Relaxed structures: SrSnO3

Films of SrSnO3 with (110) faces were cut to different thicknesses. Each has the bulk's composition, and bare surfaces. Indices refer to the conventional cell of the ordered crystal (Cmcm). The in-plane lattice was held at the bulk's, and all atoms relaxed.

SrSnO3 (Cmcm), relaxed in HSE06:
{"group": "Cmcm", "cell": {"a": 3.181, "b": 10.784, "c": 7.686}, "sites": [["O", "4c", 0, 0.0665, 0.25], ["O", "8f", 0, 0.3756, 0.0489], ["Sn", "4a", 0, 0, 0], ["Sr", "4c", 0, 0.257, 0.75]]}

SrSnO3 (Cmcm), relaxed in r2SCAN+D3(BJ):
{"group": "Cmcm", "cell": {"a": 3.177, "b": 10.731, "c": 7.687}, "sites": [["O", "4c", 0, 0.0662, 0.25], ["O", "8f", 0, 0.3743, 0.049], ["Sn", "4a", 0, 0, 0], ["Sr", "4c", 0, 0.2559, 0.75]]}

The (110) surface of SrSnO3 (Cmcm), 6.1 Å film, relaxed in HSE06:
20
Lattice="7.6868 0 0 0 5.6211 0 0 0 18.339" pbc="T T F"
Sr 5.765 3.786 6.573
O 0.088 4.914 6.704
O 3.755 4.914 6.704
O 5.765 1.353 6.962
O 1.922 1.588 7.253
Sn 0.004 0.971 7.672
Sn 3.839 0.971 7.672
Sr 1.922 3.94 7.958
O 4.025 2.66 8.821
O 7.505 2.66 8.821
O 0.182 0.076 9.518
O 3.661 0.076 9.518
Sr 5.765 4.417 10.381
Sn 3.847 1.765 10.667
Sn 7.683 1.765 10.667
O 5.765 1.148 11.086
O 1.922 1.383 11.377
O 3.932 3.443 11.635
O 7.599 3.443 11.635
Sr 1.922 4.571 11.766

The (110) surface of SrSnO3 (Cmcm), 6.1 Å film, relaxed in PBEsol:
20
Lattice="7.693 0 0 0 5.5967 0 0 0 18.339" pbc="T T F"
Sr 5.77 3.741 6.662
O 0.106 4.853 6.712
O 3.74 4.853 6.712
O 5.77 1.294 6.932
O 1.923 1.602 7.26
Sn 0.007 0.952 7.669
Sn 3.839 0.952 7.669
Sr 1.923 3.919 7.985
O 4.066 2.668 8.803
O 7.473 2.668 8.803
O 0.22 0.056 9.536
O 3.627 0.056 9.536
Sr 5.77 4.402 10.354
Sn 3.854 1.772 10.67
Sn 7.686 1.772 10.67
O 5.77 1.122 11.079
O 1.923 1.43 11.407
O 3.953 3.468 11.627
O 7.587 3.468 11.627
Sr 1.923 4.579 11.677

The (110) surface of SrSnO3 (Cmcm), 6.1 Å film, relaxed in r2SCAN:
20
Lattice="7.7071 0 0 0 5.6208 0 0 0 18.339" pbc="T T F"
Sr 5.78 3.764 6.628
O 0.105 4.893 6.713
O 3.749 4.893 6.713
O 5.78 1.301 6.958
O 1.927 1.595 7.274
Sn 0.008 0.962 7.669
Sn 3.846 0.962 7.669
Sr 1.927 3.943 8.001
O 4.069 2.666 8.809
O 7.491 2.666 8.809
O 0.216 0.07 9.53
O 3.638 0.07 9.53
Sr 5.78 4.413 10.338
Sn 3.861 1.774 10.67
Sn 7.699 1.774 10.67
O 5.78 1.141 11.065
O 1.927 1.435 11.381
O 3.958 3.464 11.626
O 7.603 3.464 11.626
Sr 1.927 4.593 11.711

The (110) surface of SrSnO3 (Cmcm), 6.1 Å film, relaxed in r2SCAN+D3(BJ):
20
Lattice="7.6883 0 0 0 5.5969 0 0 0 18.339" pbc="T T F"
Sr 5.766 3.759 6.599
O 0.111 4.874 6.711
O 3.734 4.874 6.711
O 5.766 1.3 6.947
O 1.922 1.603 7.275
Sn 0.008 0.966 7.667
Sn 3.836 0.966 7.667
Sr 1.922 3.94 8.029
O 4.067 2.659 8.816
O 7.466 2.659 8.816
O 0.223 0.065 9.523
O 3.622 0.065 9.523
Sr 5.766 4.381 10.31
Sn 3.853 1.758 10.672
Sn 7.68 1.758 10.672
O 5.766 1.121 11.064
O 1.922 1.424 11.392
O 3.955 3.447 11.628
O 7.578 3.447 11.628
Sr 1.922 4.562 11.74

The (110) surface of SrSnO3 (Cmcm), 9.2 Å film, relaxed in HSE06:
30
Lattice="7.6868 0 0 0 5.6211 0 0 0 21.395" pbc="T T F"
Sr 5.765 3.747 6.433
O 0.059 4.868 6.826
O 3.784 4.868 6.826
O 5.765 1.308 6.913
O 1.922 1.592 7.237
Sn 0.012 0.974 7.707
Sn 3.831 0.974 7.707
Sr 1.922 3.863 8.129
O 4.177 2.661 8.817
O 7.353 2.661 8.817
O 0.323 0.097 9.572
O 3.521 0.097 9.572
Sr 5.765 4.412 9.964
O 1.922 2.513 10.521
Sn 0 1.824 10.698
Sn 3.843 1.824 10.698
O 5.765 1.135 10.874
Sr 1.922 4.857 11.431
O 4.166 3.551 11.823
O 7.364 3.551 11.823
O 0.334 0.987 12.578
O 3.509 0.987 12.578
Sr 5.765 5.406 13.266
Sn 3.856 2.674 13.688
Sn 7.675 2.674 13.688
O 5.765 2.056 14.158
O 1.922 2.34 14.482
O 3.903 4.401 14.569
O 7.627 4.401 14.569
Sr 1.922 5.522 14.962

The (110) surface of SrSnO3 (Cmcm), 9.2 Å film, relaxed in PBEsol:
30
Lattice="7.693 0 0 0 5.5967 0 0 0 21.395" pbc="T T F"
Sr 5.77 3.689 6.502
O 0.079 4.794 6.829
O 3.768 4.794 6.829
O 5.77 1.238 6.887
O 1.923 1.584 7.235
Sn 0.014 0.939 7.702
Sn 3.832 0.939 7.702
Sr 1.923 3.826 8.15
O 4.205 2.652 8.802
O 7.334 2.652 8.802
O 0.331 0.065 9.586
O 3.515 0.065 9.586
Sr 5.77 4.387 9.968
O 1.923 2.533 10.495
Sn 0 1.816 10.698
Sn 3.846 1.816 10.698
O 5.77 1.099 10.9
Sr 1.923 4.842 11.427
O 4.178 3.567 11.809
O 7.362 3.567 11.809
O 0.359 0.98 12.593
O 3.488 0.98 12.593
Sr 5.77 5.402 13.245
Sn 3.861 2.693 13.693
Sn 7.679 2.693 13.693
O 5.77 2.048 14.16
O 1.923 2.394 14.508
O 3.925 4.435 14.566
O 7.614 4.435 14.566
Sr 1.923 5.54 14.893

The (110) surface of SrSnO3 (Cmcm), 9.2 Å film, relaxed in r2SCAN:
30
Lattice="7.7071 0 0 0 5.6208 0 0 0 21.395" pbc="T T F"
Sr 5.78 3.718 6.472
O 0.074 4.842 6.826
O 3.779 4.842 6.826
O 5.78 1.255 6.914
O 1.927 1.583 7.246
Sn 0.015 0.956 7.703
Sn 3.838 0.956 7.703
Sr 1.927 3.856 8.149
O 4.2 2.658 8.807
O 7.36 2.658 8.807
O 0.33 0.084 9.581
O 3.524 0.084 9.581
Sr 5.78 4.409 9.956
O 1.927 2.517 10.513
Sn 0 1.824 10.698
Sn 3.854 1.824 10.698
O 5.78 1.131 10.882
Sr 1.927 4.859 11.439
O 4.183 3.563 11.814
O 7.378 3.563 11.814
O 0.347 0.989 12.588
O 3.507 0.989 12.588
Sr 5.78 5.413 13.246
Sn 3.869 2.692 13.692
Sn 7.692 2.692 13.692
O 5.78 2.065 14.149
O 1.927 2.392 14.481
O 3.928 4.426 14.569
O 7.633 4.426 14.569
Sr 1.927 5.551 14.923

The (110) surface of SrSnO3 (Cmcm), 9.2 Å film, relaxed in r2SCAN+D3(BJ):
30
Lattice="7.6883 0 0 0 5.5969 0 0 0 21.395" pbc="T T F"
Sr 5.766 3.702 6.476
O 0.081 4.816 6.826
O 3.763 4.816 6.826
O 5.766 1.241 6.917
O 1.922 1.581 7.249
Sn 0.016 0.951 7.705
Sn 3.828 0.951 7.705
Sr 1.922 3.844 8.164
O 4.195 2.649 8.81
O 7.338 2.649 8.81
O 0.331 0.079 9.582
O 3.513 0.079 9.582
Sr 5.766 4.389 9.952
O 1.922 2.508 10.511
Sn 0 1.816 10.698
Sn 3.844 1.816 10.698
O 5.766 1.124 10.884
Sr 1.922 4.84 11.444
O 4.175 3.553 11.814
O 7.357 3.553 11.814
O 0.35 0.983 12.585
O 3.494 0.983 12.585
Sr 5.766 5.386 13.231
Sn 3.861 2.682 13.69
Sn 7.672 2.682 13.69
O 5.766 2.051 14.146
O 1.922 2.391 14.478
O 3.925 4.413 14.569
O 7.607 4.413 14.569
Sr 1.922 5.527 14.919

The (110) surface of SrSnO3 (Cmcm), 12.2 Å film, relaxed in HSE06:
40
Lattice="7.6868 0 0 0 5.6211 0 0 0 24.4511" pbc="T T F"
Sr 5.765 3.774 6.341
O 0.034 4.88 6.839
O 3.809 4.88 6.839
O 5.765 1.357 6.904
O 1.922 1.593 7.234
Sn 0.006 0.99 7.724
Sn 3.837 0.99 7.724
Sr 1.922 3.871 8.129
O 4.171 2.661 8.847
O 7.359 2.661 8.847
O 0.306 0.099 9.575
O 3.537 0.099 9.575
Sr 5.765 4.375 9.872
O 1.922 2.485 10.476
Sn 0.012 1.815 10.732
Sn 3.832 1.815 10.732
O 5.765 1.11 10.88
Sr 1.922 4.746 11.422
O 4.235 3.566 11.826
O 7.295 3.566 11.826
O 0.391 0.993 12.625
O 3.452 0.993 12.625
Sr 5.765 5.435 13.029
O 1.922 3.45 13.571
Sn 3.855 2.745 13.719
Sn 7.675 2.745 13.719
O 5.765 2.075 13.975
Sr 1.922 0.185 14.579
O 4.15 4.461 14.876
O 7.38 4.461 14.876
O 0.328 1.899 15.604
O 3.516 1.899 15.604
Sr 5.765 0.689 16.322
Sn 3.85 3.57 16.727
Sn 7.681 3.57 16.727
O 5.765 2.967 17.217
O 1.922 3.202 17.547
O 3.877 5.301 17.612
O 7.653 5.301 17.612
Sr 1.922 0.786 18.11

The (110) surface of SrSnO3 (Cmcm), 12.2 Å film, relaxed in PBEsol:
40
Lattice="7.693 0 0 0 5.5967 0 0 0 24.4511" pbc="T T F"
Sr 5.77 3.715 6.403
O 0.055 4.804 6.84
O 3.792 4.804 6.84
O 5.77 1.288 6.876
O 1.923 1.584 7.228
Sn 0.008 0.953 7.717
Sn 3.838 0.953 7.717
Sr 1.923 3.832 8.147
O 4.195 2.65 8.83
O 7.344 2.65 8.83
O 0.314 0.062 9.585
O 3.532 0.062 9.585
Sr 5.77 4.349 9.882
O 1.923 2.496 10.452
Sn 0.011 1.801 10.728
Sn 3.836 1.801 10.728
O 5.77 1.074 10.888
Sr 1.923 4.738 11.42
O 4.246 3.57 11.819
O 7.293 3.57 11.819
O 0.4 0.97 12.632
O 3.447 0.97 12.632
Sr 5.77 5.399 13.031
O 1.923 3.466 13.563
Sn 3.857 2.739 13.723
Sn 7.682 2.739 13.723
O 5.77 2.044 13.999
Sr 1.923 0.191 14.569
O 4.161 4.479 14.866
O 7.379 4.479 14.866
O 0.349 1.89 15.621
O 3.498 1.89 15.621
Sr 5.77 0.708 16.304
Sn 3.855 3.587 16.734
Sn 7.685 3.587 16.734
O 5.77 2.957 17.223
O 1.923 3.252 17.576
O 3.901 5.332 17.611
O 7.638 5.332 17.611
Sr 1.923 0.825 18.048

The (110) surface of SrSnO3 (Cmcm), 12.2 Å film, relaxed in r2SCAN:
40
Lattice="7.7071 0 0 0 5.6208 0 0 0 24.4511" pbc="T T F"
Sr 5.78 3.739 6.383
O 0.051 4.851 6.837
O 3.803 4.851 6.837
O 5.78 1.3 6.903
O 1.927 1.581 7.239
Sn 0.009 0.969 7.718
Sn 3.844 0.969 7.718
Sr 1.927 3.86 8.144
O 4.193 2.657 8.832
O 7.368 2.657 8.832
O 0.313 0.083 9.581
O 3.541 0.083 9.581
Sr 5.78 4.375 9.87
O 1.927 2.486 10.468
Sn 0.01 1.814 10.728
Sn 3.843 1.814 10.728
O 5.78 1.109 10.878
Sr 1.927 4.759 11.423
O 4.247 3.573 11.823
O 7.313 3.573 11.823
O 0.394 0.987 12.629
O 3.46 0.987 12.629
Sr 5.78 5.421 13.028
O 1.927 3.451 13.573
Sn 3.864 2.746 13.723
Sn 7.697 2.746 13.723
O 5.78 2.074 13.983
Sr 1.927 0.184 14.581
O 4.166 4.476 14.87
O 7.394 4.476 14.87
O 0.339 1.903 15.619
O 3.514 1.903 15.619
Sr 5.78 0.699 16.307
Sn 3.863 3.591 16.733
Sn 7.698 3.591 16.733
O 5.78 2.979 17.212
O 1.927 3.26 17.548
O 3.904 5.329 17.614
O 7.656 5.329 17.614
Sr 1.927 0.821 18.068

The (110) surface of SrSnO3 (Cmcm), 12.2 Å film, relaxed in r2SCAN+D3(BJ):
40
Lattice="7.6883 0 0 0 5.5969 0 0 0 24.4511" pbc="T T F"
Sr 5.766 3.721 6.397
O 0.059 4.824 6.841
O 3.785 4.824 6.841
O 5.766 1.283 6.911
O 1.922 1.578 7.247
Sn 0.011 0.962 7.724
Sn 3.833 0.962 7.724
Sr 1.922 3.847 8.163
O 4.187 2.647 8.838
O 7.346 2.647 8.838
O 0.314 0.078 9.586
O 3.53 0.078 9.586
Sr 5.766 4.357 9.875
O 1.922 2.476 10.471
Sn 0.01 1.806 10.731
Sn 3.834 1.806 10.731
O 5.766 1.102 10.882
Sr 1.922 4.745 11.427
O 4.238 3.562 11.824
O 7.294 3.562 11.824
O 0.394 0.978 12.628
O 3.45 0.978 12.628
Sr 5.766 5.393 13.024
O 1.922 3.438 13.569
Sn 3.854 2.734 13.72
Sn 7.678 2.734 13.72
O 5.766 2.064 13.98
Sr 1.922 0.183 14.577
O 4.158 4.463 14.865
O 7.374 4.463 14.865
O 0.342 1.893 15.613
O 3.502 1.893 15.613
Sr 5.766 0.694 16.288
Sn 3.855 3.578 16.727
Sn 7.677 3.578 16.727
O 5.766 2.963 17.205
O 1.922 3.258 17.54
O 3.903 5.313 17.61
O 7.629 5.313 17.61
Sr 1.922 0.819 18.055
